OsIrS4 (P2/m)

OsIrS4 was derived from RuIrSe4 (P2/m; itself made from IrTe2 by substitution) by replacing Ru by Os, then replacing Se by S.

We optimised the atoms and lattice with plane-wave rVV10 in the DFT code, keeping the symmetry.

Computing times, on virtual CPUs of a shared Intel Xeon (Granite Rapids) server
Method | k-points | One run
rVV10 | 7×11×6 | 1.7 min on 1 CPU
r2SCAN | 7×11×6 | 1.8 min on 1 CPU
One run is the wall time to compute the 6-atom cell from scratch, at fixed geometry with those k-points, plus any analysis of its bands, orbitals and charges, which differs between methods.

A machine-learned potential finds that this structure, once disturbed, distorts and gains at least 127 meV per atom. The density of states is a broadened average over interpolated bands, and can be 20% or more from the value at the Fermi level itself. The formation energy's elemental references include the S8 molecule. The geometry comes from the rVV10 functional, which tends to make lattice constants too large, by up to about 3%.

Property | rVV10
Formation energy (eV/atom) | −0.281
Volume per atom (Å³) | 18.33
Density of states at E_F (states/eV per atom) | 0.90
Highest phonon at Γ (cm⁻¹) | 336

It has no band gap in rVV10, and the states at the Fermi level are mainly Os d and S p.

At 0 K, rVV10 finds it unstable, with imaginary vibration at the zone centre (down to 136i cm⁻¹).

The crystal is monoclinic (P2/m). Its primitive cell in POSCAR format:
OsIrS4
1.0
5.0233 0 -0.0047
0 3.5309 0
-0.005 0 6.2016
S Os Ir
4 1 1
Direct
0.7522 0.5 0.8295
0.2503 0 0.6687
0.7497 0 0.3313
0.2478 0.5 0.1705
0 0.5 0.5
0 0 0